Relaxed structures from a DFT study of S on O's site in ZrO2 (Pca21)

They can include metastable forms and reference structures, such as a clean host or a free molecule. Learned potentials proposed many of the starting structures, and made any amorphous part.

A periodic cell (O127SZr64, charge +1, atomic moments summing to 0.8 μB), relaxed in r2SCAN:
192
Lattice="0 10.1442 10.1948 0 10.1442 -10.1948 -10.5722 10.1442 0" pbc="T T T"
O -1.222 10.329 -8.986
O -9.121 20.1 -8.968
O -3.888 15.011 -8.928
O -6.514 15.414 -8.921
O -1.929 13.11 -8.301
O -7.223 18.111 -8.347
Zr -0.146 8.968 -7.673
Zr -2.818 11.329 -7.657
Zr -5.453 14.043 -7.652
Zr -8.09 16.398 -7.648
O -1.4 10.357 -6.4
O -4.078 15.044 -6.366
O -6.717 15.395 -6.369
O -9.289 20.037 -6.375
O -3.401 17.454 -5.853
O -0.697 7.968 -5.838
O -3.337 12.332 -5.817
O -5.989 13.032 -5.818
O -8.628 17.369 -5.793
O -6.004 18.072 -5.817
O -0.694 13.159 -5.703
O -8.556 22.417 -5.739
Zr -2.464 8.974 -5.12
Zr -5.119 11.336 -5.107
Zr -7.773 14.033 -5.105
Zr -2.497 14.028 -5.065
Zr -10.417 16.403 -5.105
Zr -5.132 16.39 -5.085
Zr -7.772 19.06 -5.066
Zr -10.386 21.521 -5.147
O -1.213 10.359 -3.853
O -1.219 5.263 -3.823
O -3.859 9.955 -3.834
O -6.499 10.334 -3.823
O -9.158 15.016 -3.818
O -3.872 15.033 -3.803
O -6.516 15.401 -3.809
O -1.218 15.416 -3.791
O -9.161 20.107 -3.831
O -3.858 20.104 -3.819
O -6.502 20.47 -3.808
O -9.131 25.184 -3.798
O -1.927 7.968 -3.292
O -4.589 12.332 -3.269
O -7.232 13.023 -3.272
O -9.866 17.407 -3.266
O -4.579 17.407 -3.267
O -1.934 18.078 -3.305
O -9.868 22.479 -3.274
O -7.209 23.181 -3.258
O -1.966 13.051 -3.227
O -7.228 18.092 -3.245
Zr -0.168 3.879 -2.567
Zr -2.791 6.267 -2.563
Zr -5.439 8.957 -2.561
Zr -0.162 8.987 -2.58
Zr -8.076 11.311 -2.578
Zr -2.805 11.325 -2.563
Zr -0.162 14.031 -2.55
Zr -8.101 16.382 -2.551
Zr -8.092 21.472 -2.568
Zr -5.464 14.025 -2.54
Zr -2.812 16.392 -2.543
Zr -5.445 19.102 -2.544
O -1.412 5.247 -1.28
O -4.061 9.951 -1.278
O -6.704 10.332 -1.265
O -1.422 10.338 -1.292
O -9.362 15.016 -1.264
O -4.085 15.021 -1.264
O -6.731 15.394 -1.258
O -1.433 15.404 -1.258
O -9.349 20.101 -1.285
O -4.07 20.104 -1.272
O -6.709 20.483 -1.27
O -9.355 25.168 -1.265
O -0.746 2.841 -0.765
O -3.341 7.253 -0.72
O -5.986 7.937 -0.741
O -0.71 7.972 -0.73
O -8.677 12.311 -0.734
O -3.363 12.328 -0.716
O -6.03 13.021 -0.707
O -0.711 13.031 -0.714
O -8.642 17.404 -0.715
O -3.364 17.392 -0.719
O -5.996 18.098 -0.715
O -0.709 18.097 -0.743
O -8.632 22.475 -0.73
O -3.345 22.476 -0.717
O -5.983 23.178 -0.717
O -8.616 27.52 -0.698
Zr -10.442 11.224 -0.218
Zr -2.484 3.895 -0.024
Zr -5.126 6.229 -0.032
Zr -7.747 8.932 -0.012
Zr -2.48 8.969 -0.014
Zr -5.118 11.325 -0.013
Zr -7.803 14.015 -0.001
Zr -2.488 14.034 -0.001
Zr -10.404 16.434 -0.037
Zr -5.145 16.384 0.004
Zr -7.764 19.117 -0.015
Zr -2.498 19.082 -0.01
Zr -10.406 21.476 -0.015
Zr -5.127 21.475 -0.007
Zr -7.773 24.17 0
Zr -10.414 26.54 -0.008
O -1.32 5.402 1.246
O -3.854 9.961 1.272
O -6.459 10.295 1.298
O -1.217 10.35 1.258
O -9.199 15.049 1.297
O -3.874 15.028 1.28
O -6.535 15.37 1.287
O -1.223 15.41 1.28
O -9.149 20.097 1.266
O -3.862 20.099 1.274
O -6.503 20.477 1.274
O -9.151 25.172 1.282
O -4.601 7.256 1.786
O -4.617 12.334 1.829
O -7.333 12.971 1.838
O -1.948 13.04 1.831
O -4.589 17.401 1.821
O -7.228 18.102 1.822
O -1.935 18.109 1.82
O -9.862 22.48 1.82
O -4.557 22.481 1.829
O -7.213 23.171 1.823
O -9.864 27.553 1.828
O -1.967 8.013 1.864
O -9.898 17.392 1.853
S -10.138 12.261 2.045
Zr -2.884 6.313 2.525
Zr -0.166 8.982 2.537
Zr -2.809 11.338 2.534
Zr -0.161 14.036 2.541
Zr -2.808 16.405 2.54
Zr -5.442 19.109 2.538
Zr -8.093 21.471 2.537
Zr -0.277 4.306 2.64
Zr -5.411 8.933 2.566
Zr -7.937 11.171 2.604
Zr -5.465 14.03 2.558
Zr -8.086 16.427 2.561
O -4.055 9.973 3.825
O -1.423 10.357 3.805
O -4.083 15.033 3.816
O -6.727 15.397 3.833
O -1.432 15.413 3.822
O -9.351 20.117 3.804
O -4.048 20.116 3.808
O -6.697 20.485 3.819
O -9.363 25.172 3.826
O -1.49 5.398 3.888
O -6.646 10.282 3.874
O -9.365 15.103 3.88
O -0.689 8.009 4.411
O -3.35 12.34 4.373
O -5.991 13.017 4.367
O -0.703 13.04 4.376
O -8.634 17.436 4.383
O -3.347 17.413 4.37
O -5.985 18.102 4.361
O -8.635 22.478 4.373
Zr -2.486 8.981 5.072
Zr -5.107 11.332 5.108
Zr -7.768 14.026 5.117
Zr -2.481 14.042 5.082
Zr -5.121 16.406 5.091
Zr -7.756 19.121 5.08
Zr -10.411 21.476 5.078
Zr -10.408 16.47 5.174
O -1.232 10.341 6.347
O -9.15 20.099 6.337
O -3.853 15.035 6.368
O -6.491 15.401 6.377
O -4.573 12.332 6.924
O -1.939 13.031 6.902
O -4.57 17.4 6.924
O -7.216 18.101 6.917
O -9.876 22.447 6.942
O -9.843 17.403 6.957
Zr -0.188 8.947 7.587
Zr -2.811 11.341 7.625
Zr -5.439 14.032 7.639
Zr -8.065 16.395 7.656
O -9.324 20.025 8.848
O -1.438 10.288 8.863
O -4.046 15.019 8.911
O -6.697 15.391 8.921

A periodic cell (O127SZr64, charge +3, atomic moments summing to 0.8 μB), relaxed in r2SCAN:
192
Lattice="0 10.1442 10.1948 0 10.1442 -10.1948 -10.5722 10.1442 0" pbc="T T T"
O -9.181 20.053 -8.971
O -1.183 10.397 -8.927
O -3.895 15.014 -8.916
O -6.523 15.44 -8.918
O -1.778 13.077 -8.352
O -7.273 18.194 -8.263
Zr -0.194 8.929 -7.667
Zr -2.788 11.362 -7.648
Zr -5.458 14.052 -7.645
Zr -8.094 16.396 -7.638
O -1.392 10.358 -6.377
O -4.072 15.042 -6.352
O -6.719 15.387 -6.367
O -9.327 19.986 -6.355
O -6.637 20.357 -6.229
O -3.415 17.478 -5.859
O -8.638 22.42 -5.941
O -0.721 7.951 -5.838
O -3.336 12.346 -5.818
O -5.992 13.028 -5.816
O -0.709 13.093 -5.821
O -8.623 17.345 -5.761
O -6.004 18.041 -5.789
Zr -2.473 8.978 -5.101
Zr -5.121 11.337 -5.106
Zr -7.774 14.031 -5.102
Zr -10.424 16.392 -5.104
Zr -5.125 16.376 -5.07
Zr -10.44 21.496 -5.098
Zr -2.499 14.025 -5.045
Zr -7.763 18.991 -4.977
O -1.215 5.265 -3.805
O -3.865 9.961 -3.816
O -6.505 10.346 -3.814
O -1.217 10.349 -3.824
O -9.168 15.017 -3.825
O -3.861 15.028 -3.783
O -6.514 15.398 -3.806
O -1.202 15.4 -3.787
O -9.147 20.131 -3.825
O -3.853 20.114 -3.803
O -6.484 20.46 -3.762
O -9.121 25.194 -3.804
O -1.93 7.968 -3.273
O -4.585 12.345 -3.265
O -1.932 13.022 -3.26
O -9.853 17.432 -3.28
O -4.572 17.405 -3.253
O -1.929 18.081 -3.289
O -9.838 22.516 -3.339
O -7.194 23.143 -3.348
O -7.234 13.044 -3.244
O -7.207 18.093 -3.198
Zr -0.168 3.869 -2.565
Zr -0.163 8.985 -2.554
Zr -8.084 11.323 -2.574
Zr -8.117 16.389 -2.571
Zr -2.786 6.267 -2.539
Zr -5.447 8.974 -2.549
Zr -2.814 11.329 -2.544
Zr -5.451 14.03 -2.531
Zr -0.151 14.038 -2.536
Zr -2.81 16.404 -2.524
Zr -5.416 19.103 -2.507
Zr -8.074 21.469 -2.546
O -1.403 5.242 -1.261
O -4.068 9.955 -1.264
O -6.712 10.337 -1.252
O -1.431 10.348 -1.275
O -9.353 15.038 -1.294
O -6.717 15.446 -1.271
O -9.35 20.111 -1.277
O -4.056 20.119 -1.252
O -9.354 25.182 -1.266
O -4.09 15.031 -1.234
O -1.431 15.411 -1.25
O -6.705 20.481 -1.242
O -8.647 22.501 -0.757
O -0.715 2.849 -0.728
O -3.344 7.255 -0.701
O -5.997 7.939 -0.719
O -0.722 7.991 -0.716
O -8.704 12.335 -0.75
O -3.389 12.347 -0.718
O -6.078 13.028 -0.687
O -0.722 13.03 -0.721
O -8.653 17.41 -0.722
O -3.369 17.408 -0.7
O -5.978 18.104 -0.682
O -0.707 18.112 -0.716
O -3.339 22.485 -0.715
O -5.993 23.168 -0.745
O -8.618 27.523 -0.687
Zr -10.445 11.219 -0.164
Zr -7.829 14.098 -0.129
Zr -2.477 3.892 -0.004
Zr -5.123 6.219 -0.041
Zr -7.742 8.916 -0.026
Zr -2.495 8.984 0.004
Zr -5.126 11.337 -0.015
Zr -2.485 14.042 0.006
Zr -5.141 16.391 0.038
Zr -10.417 16.456 -0.031
Zr -7.759 19.111 -0.002
Zr -2.496 19.101 -0.007
Zr -10.409 21.479 -0.005
Zr -5.123 21.488 0.018
Zr -7.775 24.177 0.004
Zr -10.417 26.539 0.004
O -1.353 5.442 1.261
O -3.867 9.989 1.292
O -6.454 10.294 1.311
O -1.222 10.361 1.271
O -3.844 15.049 1.312
O -9.218 15.088 1.25
O -6.544 15.214 1.294
O -1.219 15.415 1.292
O -9.142 20.101 1.274
O -3.837 20.114 1.292
O -6.491 20.469 1.295
O -9.151 25.169 1.281
O -4.629 7.253 1.787
O -4.713 12.365 1.821
O -7.883 12.855 1.781
O -1.971 13.041 1.834
O -7.209 18.064 1.814
O -1.953 18.131 1.821
O -9.858 22.487 1.818
O -4.516 22.511 1.825
O -7.194 23.164 1.806
O -1.989 8.036 1.881
O -9.906 17.405 1.861
O -4.599 17.384 1.856
O -9.876 27.529 1.854
S -9.474 12.614 2.005
Zr -2.906 6.337 2.533
Zr -0.176 8.995 2.547
Zr -0.163 14.033 2.546
Zr -8.088 21.476 2.544
Zr -5.38 8.908 2.604
Zr -2.823 11.348 2.55
Zr -5.352 14.096 2.634
Zr -8.106 16.427 2.561
Zr -2.787 16.423 2.561
Zr -5.429 19.118 2.555
Zr -0.373 4.308 2.651
Zr -7.955 10.838 2.653
O -4.069 9.998 3.849
O -1.441 10.37 3.818
O -6.716 15.406 3.835
O -1.432 15.409 3.838
O -9.353 20.117 3.813
O -4.043 20.126 3.82
O -6.701 20.483 3.828
O -9.363 25.17 3.82
O -1.504 5.411 3.911
O -9.377 15.085 3.864
O -4.063 15.068 3.854
O -3.403 12.391 4.349
O -6.069 12.975 4.283
O -0.693 8.015 4.42
O -0.715 13.036 4.38
O -8.629 17.426 4.383
O -3.352 17.428 4.387
O -5.985 18.123 4.383
O -8.636 22.48 4.373
Zr -2.486 8.986 5.089
Zr -5.119 11.343 5.141
Zr -2.47 14.044 5.109
Zr -7.769 14.062 5.104
Zr -5.122 16.452 5.131
Zr -7.763 19.128 5.091
Zr -10.412 21.477 5.083
Zr -10.404 16.479 5.178
O -1.228 10.343 6.367
O -3.853 15.046 6.384
O -6.503 15.39 6.367
O -9.153 20.099 6.355
O -4.558 12.351 6.915
O -1.93 13.031 6.916
O -7.212 18.103 6.926
O -9.87 22.456 6.926
O -9.841 17.408 6.963
O -4.575 17.408 6.95
Zr -0.183 8.951 7.604
Zr -2.807 11.343 7.64
Zr -5.439 14.038 7.64
Zr -8.065 16.4 7.658
O -1.419 10.314 8.892
O -4.045 15.014 8.917
O -6.696 15.388 8.916
O -9.331 20.052 8.87

A periodic cell (O127SZr64, charge -4), relaxed in r2SCAN:
192
Lattice="0 10.1442 10.1948 0 10.1442 -10.1948 -10.5722 10.1442 0" pbc="T T T"
O -1.237 10.295 -9.007
O -9.101 20.072 -8.964
O -3.939 15.016 -8.942
O -6.523 15.433 -8.929
O -7.202 18.113 -8.361
O -2.059 13.202 -8.286
Zr -0.127 9.018 -7.68
Zr -2.774 11.392 -7.681
Zr -5.442 14.048 -7.677
Zr -8.079 16.411 -7.662
O -1.381 10.372 -6.404
O -4.1 15.038 -6.362
O -6.707 15.396 -6.384
O -9.258 20.009 -6.371
O -1.554 15.568 -6.201
O -0.688 7.973 -5.862
O -5.997 18.069 -5.851
O -3.326 12.334 -5.816
O -5.98 13.023 -5.828
O -8.604 17.369 -5.807
O -3.406 17.467 -5.8
O -8.471 22.351 -5.668
O -0.681 13.181 -5.611
Zr -10.341 21.554 -5.17
Zr -2.441 8.991 -5.142
Zr -5.091 11.328 -5.12
Zr -7.752 14.027 -5.127
Zr -10.404 16.412 -5.133
Zr -5.118 16.41 -5.086
Zr -7.752 19.092 -5.092
Zr -2.486 14.029 -5.044
O -1.197 10.362 -3.856
O -9.155 14.996 -3.861
O -1.206 5.265 -3.841
O -3.842 9.949 -3.834
O -6.478 10.343 -3.815
O -3.873 15.04 -3.799
O -6.496 15.375 -3.836
O -1.219 15.414 -3.755
O -9.137 20.088 -3.815
O -3.854 20.109 -3.798
O -6.489 20.465 -3.794
O -9.119 25.156 -3.791
O -1.926 7.958 -3.335
O -4.568 12.331 -3.281
O -7.214 13.017 -3.288
O -9.862 17.401 -3.335
O -7.19 18.057 -3.316
O -1.968 13.05 -3.177
O -4.587 17.4 -3.237
O -1.961 18.11 -3.238
O -9.868 22.461 -3.249
O -7.19 23.165 -3.203
Zr -0.169 3.858 -2.591
Zr -5.422 8.952 -2.559
Zr -0.15 8.973 -2.591
Zr -8.069 11.316 -2.571
Zr -2.786 11.308 -2.556
Zr -0.152 14.032 -2.559
Zr -8.086 16.358 -2.619
Zr -2.768 6.261 -2.545
Zr -5.446 14.019 -2.547
Zr -2.792 16.388 -2.542
Zr -5.475 19.096 -2.506
Zr -8.087 21.45 -2.534
O -1.39 5.207 -1.31
O -4.048 9.949 -1.275
O -6.691 10.33 -1.27
O -1.419 10.332 -1.278
O -9.333 14.961 -1.31
O -4.068 15.005 -1.263
O -6.72 15.376 -1.29
O -9.393 20.088 -1.259
O -4.082 20.096 -1.262
O -9.351 25.178 -1.264
O -1.421 15.41 -1.239
O -6.753 20.436 -1.234
O -8.625 17.391 -0.926
O -0.738 2.778 -0.828
O -0.756 7.912 -0.838
O -3.337 7.261 -0.721
O -5.972 7.949 -0.738
O -8.633 12.299 -0.737
O -3.34 12.321 -0.716
O -6.002 13.007 -0.737
O -0.688 13.039 -0.693
O -3.349 17.377 -0.706
O -6.012 18.072 -0.69
O -0.691 18.091 -0.733
O -8.628 22.493 -0.732
O -3.349 22.473 -0.712
O -5.975 23.177 -0.698
O -8.606 27.524 -0.694
Zr -10.422 11.233 -0.15
Zr -10.369 16.385 -0.095
Zr -5.105 6.233 -0.026
Zr -7.734 8.941 -0.019
Zr -2.424 8.944 0.019
Zr -5.092 11.328 -0.005
Zr -7.783 14.023 0.021
Zr -2.46 14.022 -0.007
Zr -5.138 16.375 0.002
Zr -2.492 19.088 -0.011
Zr -10.395 21.462 0.019
Zr -5.145 21.45 0.008
Zr -7.767 24.182 -0.015
Zr -10.404 26.55 -0.002
Zr -2.418 3.882 0.052
Zr -7.869 18.97 0.127
O -1.347 5.595 1.235
O -9.185 15.111 1.246
O -6.498 15.355 1.247
O -3.834 9.958 1.273
O -6.444 10.3 1.282
O -1.18 10.33 1.282
O -3.842 15.025 1.278
O -1.208 15.411 1.282
O -3.847 20.101 1.272
O -9.073 20.248 1.259
O -6.476 20.458 1.301
O -9.141 25.186 1.27
O -9.583 17.754 1.36
O -4.58 7.267 1.789
O -4.55 12.336 1.815
O -7.186 12.992 1.821
O -1.923 13.033 1.832
O -4.55 17.397 1.819
O -1.91 18.101 1.815
O -4.611 22.447 1.846
O -9.842 22.523 1.835
O -7.216 23.198 1.814
O -9.855 27.563 1.836
O -1.939 8.031 1.917
O -7.148 18.092 1.899
S -10.063 12.289 2.088
Zr -2.762 11.31 2.532
Zr -0.145 14.042 2.54
Zr -5.433 14.052 2.534
Zr -2.783 16.41 2.531
Zr -5.41 19.104 2.545
Zr -8.055 21.488 2.543
Zr -2.855 6.249 2.554
Zr -0.135 8.799 2.636
Zr -5.392 8.942 2.552
Zr -7.932 11.243 2.586
Zr -8.232 16.417 2.616
Zr -0.267 4.351 2.658
O -4.027 9.967 3.823
O -1.392 10.366 3.831
O -4.021 15.023 3.819
O -6.62 15.442 3.819
O -1.406 15.42 3.817
O -9.306 20.115 3.801
O -4.014 20.122 3.811
O -6.663 20.498 3.831
O -9.337 25.173 3.804
O -6.607 10.291 3.869
O -9.143 14.865 3.899
O -3.32 12.327 4.375
O -5.937 13.015 4.358
O -0.678 13.044 4.378
O -3.327 17.419 4.353
O -8.608 17.459 4.395
O -5.929 18.143 4.422
O -8.624 22.479 4.38
O -0.68 8.053 4.518
Zr -10.369 16.354 5.024
Zr -2.469 8.981 5.103
Zr -5.081 11.32 5.114
Zr -7.693 14.025 5.112
Zr -2.463 14.04 5.073
Zr -5.097 16.4 5.076
Zr -7.728 19.127 5.091
Zr -10.4 21.45 5.064
O -9.131 20.098 6.343
O -1.208 10.353 6.373
O -3.832 15.04 6.367
O -6.472 15.404 6.38
O -4.563 12.343 6.923
O -1.937 13.024 6.88
O -9.827 17.4 6.948
O -4.556 17.397 6.936
O -7.201 18.106 6.934
O -9.849 22.443 6.921
Zr -0.167 8.918 7.585
Zr -8.092 16.402 7.635
Zr -2.799 11.352 7.663
Zr -5.423 14.036 7.66
O -1.432 10.271 8.878
O -4.042 15.039 8.909
O -6.698 15.398 8.916
O -9.319 20.032 8.86

A periodic cell (O63SZr32, charge +4), relaxed in r2SCAN:
96
Lattice="10.5722 0 0 5.2861 -10.1442 0 5.2861 0 -10.1948" pbc="T T T"
Zr 8.06 -1.218 -10.182
O 11.907 -5.296 -8.979
O 9.155 -4.605 -9.038
O 11.989 -10.101 -8.941
O 14.775 -10.023 -8.936
O 19.964 -9.877 -8.909
O 17.223 -5.248 -8.91
O 14.585 -4.926 -8.926
O 12.052 -0.184 -8.907
O 16.634 -7.904 -8.435
O 13.831 -7.367 -8.428
O 8.854 -7.173 -8.356
O 11.228 -2.989 -8.369
O 5.954 -2.796 -8.423
O 13.916 -2.156 -8.354
O 8.545 -2.02 -8.23
Zr 13.372 -9.199 -7.712
Zr 18.347 -8.927 -7.659
Zr 15.676 -6.259 -7.653
Zr 10.232 -5.682 -7.74
Zr 13.065 -3.878 -7.682
Zr 7.623 -3.773 -7.665
Zr 10.52 -1.249 -7.632
Zr 5.119 -1.123 -7.63
S 11.109 -7.814 -7.015
O 6.436 -5.231 -6.377
O 11.764 -5.203 -6.372
O 9.07 -4.796 -6.353
O 14.426 -4.846 -6.374
O 11.844 -0.151 -6.378
O 14.563 -9.992 -6.337
O 9.159 -9.938 -6.33
O 6.649 -0.261 -6.347
O 12.423 -7.851 -6.093
O 7.239 -7.89 -5.877
O 10.032 -7.33 -5.93
O 15.072 -7.308 -5.878
O 12.516 -2.869 -5.862
O 7.202 -2.913 -5.765
O 9.916 -2.194 -5.803
O 4.61 -2.123 -5.807
Zr 16.065 -8.95 -5.079
Zr 7.991 -6.194 -5.072
Zr 13.434 -6.142 -5.076
Zr 5.422 -3.842 -5.081
Zr 8.157 -1.248 -5.107
Zr 13.353 -1.214 -5.094
Zr 10.756 -3.859 -5.036
Zr 10.72 -9.269 -4.93
O 14.645 -9.968 -3.829
O 6.703 -5.269 -3.835
O 12.011 -5.27 -3.812
O 9.363 -4.939 -3.839
O 14.64 -4.911 -3.832
O 6.718 -0.278 -3.793
O 12.019 -0.176 -3.82
O 9.348 -10.056 -3.742
O 11.335 -7.987 -3.402
O 8.688 -7.339 -3.408
O 13.943 -7.302 -3.362
O 6.025 -7.957 -3.273
O 11.309 -2.893 -3.27
O 3.363 -2.249 -3.284
O 8.666 -2.236 -3.294
O 5.979 -2.949 -3.199
Zr 13.072 -8.967 -2.572
Zr 10.422 -6.299 -2.583
Zr 7.792 -3.907 -2.556
Zr 10.41 -1.213 -2.582
Zr 7.788 -8.967 -2.525
Zr 5.116 -6.289 -2.55
Zr 13.056 -3.9 -2.523
Zr 5.113 -1.276 -2.464
O 14.44 -9.977 -1.295
O 6.534 -5.294 -1.315
O 11.777 -5.284 -1.274
O 3.871 -4.935 -1.3
O 9.161 -4.913 -1.293
O 1.213 -0.241 -1.295
O 6.513 -0.195 -1.269
O 9.12 -9.988 -1.233
O 12.502 -7.935 -0.788
O 9.811 -7.328 -0.821
O 7.142 -7.969 -0.711
O 4.547 -7.284 -0.738
O 1.926 -2.91 -0.702
O 7.211 -2.88 -0.727
O 4.529 -2.203 -0.681
O 9.849 -2.198 -0.743
Zr 5.381 -9.042 -0.17
Zr 5.473 -3.894 -0.12
Zr 10.774 -8.966 -0.043
Zr 8.085 -6.287 -0.047
Zr 13.332 -6.238 -0.021
Zr 10.698 -3.913 -0.035
Zr 8.098 -1.199 -0.002

A periodic cell (O127SZr64, charge +4), relaxed in r2SCAN:
192
Lattice="0 10.1442 10.1948 0 10.1442 -10.1948 -10.5722 10.1442 0" pbc="T T T"
O -1.168 10.418 -8.892
O -3.893 15.021 -8.912
O -6.521 15.447 -8.916
O -1.688 13.129 -8.319
O -7.262 18.194 -8.302
Zr -5.456 14.058 -7.652
Zr -0.151 8.977 -7.618
Zr -2.78 11.372 -7.64
Zr -8.087 16.418 -7.64
S -10.036 22.646 -6.976
O -4.089 15.07 -6.35
O -6.713 15.411 -6.367
O -1.407 10.339 -6.31
O -9.212 20.034 -6.324
O -8.732 22.604 -6.052
O -0.536 12.971 -5.892
O -0.668 7.999 -5.786
O -3.278 12.393 -5.842
O -5.967 13.039 -5.82
O -8.619 17.361 -5.763
O -3.404 17.464 -5.834
O -5.986 18.082 -5.826
Zr -2.5 8.931 -5.081
Zr -5.106 11.35 -5.096
Zr -7.763 14.034 -5.111
Zr -10.415 16.388 -5.097
Zr -5.14 16.407 -5.068
Zr -7.714 19.03 -5.069
Zr -2.562 14.103 -5.042
Zr -10.415 21.174 -4.909
O -1.22 5.252 -3.833
O -3.84 9.98 -3.811
O -6.482 10.357 -3.812
O -9.15 15.009 -3.835
O -3.85 15.045 -3.799
O -6.5 15.392 -3.806
O -1.195 15.372 -3.826
O -9.141 20.028 -3.766
O -3.86 20.108 -3.81
O -6.504 20.474 -3.804
O -9.121 25.202 -3.79
O -1.223 10.243 -3.737
O -1.869 12.969 -3.385
O -9.803 22.472 -3.39
O -1.928 7.924 -3.259
O -4.544 12.371 -3.286
O -7.226 13.028 -3.26
O -7.197 18.079 -3.253
O -1.918 18.082 -3.296
O -7.2 23.169 -3.328
O -9.876 17.354 -3.212
O -4.57 17.408 -3.246
Zr -0.158 3.884 -2.574
Zr -2.805 6.245 -2.555
Zr -5.447 8.968 -2.552
Zr -8.077 11.328 -2.552
Zr -0.135 14.02 -2.553
Zr -8.075 16.371 -2.567
Zr -0.159 8.88 -2.455
Zr -2.801 11.339 -2.53
Zr -5.46 14.031 -2.529
Zr -2.798 16.43 -2.517
Zr -5.433 19.112 -2.524
Zr -8.055 21.483 -2.522
O -1.397 5.242 -1.3
O -4.074 9.966 -1.265
O -9.324 15.016 -1.295
O -4.074 15.042 -1.264
O -6.71 15.417 -1.254
O -1.414 15.398 -1.283
O -9.349 20.124 -1.255
O -4.053 20.114 -1.251
O -6.694 20.491 -1.255
O -9.356 25.184 -1.263
O -6.719 10.336 -1.249
O -1.443 10.328 -1.244
O -0.731 13.006 -0.785
O -8.646 22.513 -0.768
O -0.7 2.888 -0.698
O -3.359 7.263 -0.716
O -6.024 7.945 -0.731
O -0.727 7.978 -0.661
O -8.698 12.316 -0.677
O -3.371 12.366 -0.748
O -6.033 13.024 -0.729
O -8.646 17.436 -0.728
O -3.347 17.41 -0.698
O -5.988 18.11 -0.701
O -0.714 18.112 -0.727
O -3.322 22.489 -0.713
O -5.99 23.171 -0.734
O -8.624 27.541 -0.697
Zr -10.468 11.25 -0.165
Zr -10.369 16.434 -0.098
Zr -2.483 3.908 -0.022
Zr -5.129 6.232 -0.043
Zr -7.757 8.933 -0.006
Zr -2.51 8.98 0.023
Zr -5.096 11.35 -0.029
Zr -7.785 14.021 -0.028
Zr -2.481 14.059 -0.005
Zr -5.141 16.397 0.013
Zr -7.746 19.133 0.002
Zr -2.486 19.095 0.022
Zr -10.417 21.48 0.004
Zr -5.099 21.491 0.012
Zr -7.775 24.188 0.011
Zr -10.414 26.553 -0.006
O -1.395 5.53 1.16
O -9.221 15.036 1.241
O -3.847 9.999 1.288
O -9.154 10.178 1.267
O -6.413 10.278 1.264
O -1.206 10.36 1.288
O -3.877 15.034 1.277
O -6.544 15.359 1.297
O -1.223 15.43 1.27
O -9.141 20.097 1.286
O -3.824 20.133 1.299
O -6.479 20.491 1.288
O -9.151 25.208 1.282
O -4.627 7.27 1.773
O -4.626 12.35 1.82
O -7.379 12.949 1.804
O -1.937 13.045 1.804
O -4.579 17.42 1.828
O -7.224 18.117 1.835
O -9.839 22.51 1.797
O -4.476 22.532 1.819
O -7.187 23.174 1.814
O -9.843 27.624 1.81
O -2.001 8.061 1.919
O -9.928 17.335 1.88
O -1.918 18.142 1.855
Zr -0.313 4.487 2.475
Zr -2.927 6.361 2.534
Zr -7.809 11.117 2.497
Zr -0.156 14.047 2.543
Zr -2.808 16.403 2.525
Zr -8.088 21.48 2.549
Zr -5.369 8.942 2.576
Zr -0.164 8.984 2.551
Zr -2.79 11.357 2.552
Zr -5.461 14.035 2.561
Zr -8.082 16.455 2.552
Zr -5.421 19.134 2.557
O -4.042 9.985 3.84
O -1.413 10.369 3.829
O -4.087 15.036 3.813
O -6.704 15.448 3.84
O -1.428 15.429 3.816
O -9.346 20.121 3.824
O -4.032 20.151 3.824
O -6.69 20.504 3.829
O -9.357 25.185 3.814
O -1.488 5.376 3.858
O -6.613 10.305 3.87
O -9.377 15.11 3.859
O -6.1 12.993 4.339
O -0.689 8.008 4.414
O -3.385 12.372 4.366
O -0.711 13.041 4.367
O -8.612 17.437 4.39
O -3.336 17.406 4.363
O -5.964 18.137 4.379
O -8.636 22.49 4.372
Zr -2.476 8.994 5.084
Zr -5.097 11.349 5.123
Zr -2.474 14.055 5.087
Zr -5.101 16.438 5.091
Zr -7.747 19.144 5.093
Zr -10.407 21.485 5.093
Zr -7.707 14.178 5.152
Zr -10.393 16.496 5.173
O -1.227 10.343 6.375
O -3.867 15.034 6.368
O -6.494 15.425 6.377
O -9.139 20.108 6.37
O -4.567 12.34 6.931
O -1.931 13.03 6.916
O -4.567 17.421 6.915
O -7.215 18.118 6.927
O -9.845 17.411 6.964
O -9.872 22.448 6.961
Zr -0.174 8.961 7.611
Zr -2.806 11.341 7.633
Zr -5.436 14.029 7.651
Zr -8.066 16.43 7.681
O -1.418 10.323 8.909
O -4.046 15.014 8.919
O -6.697 15.392 8.921
O -9.347 20.051 8.902
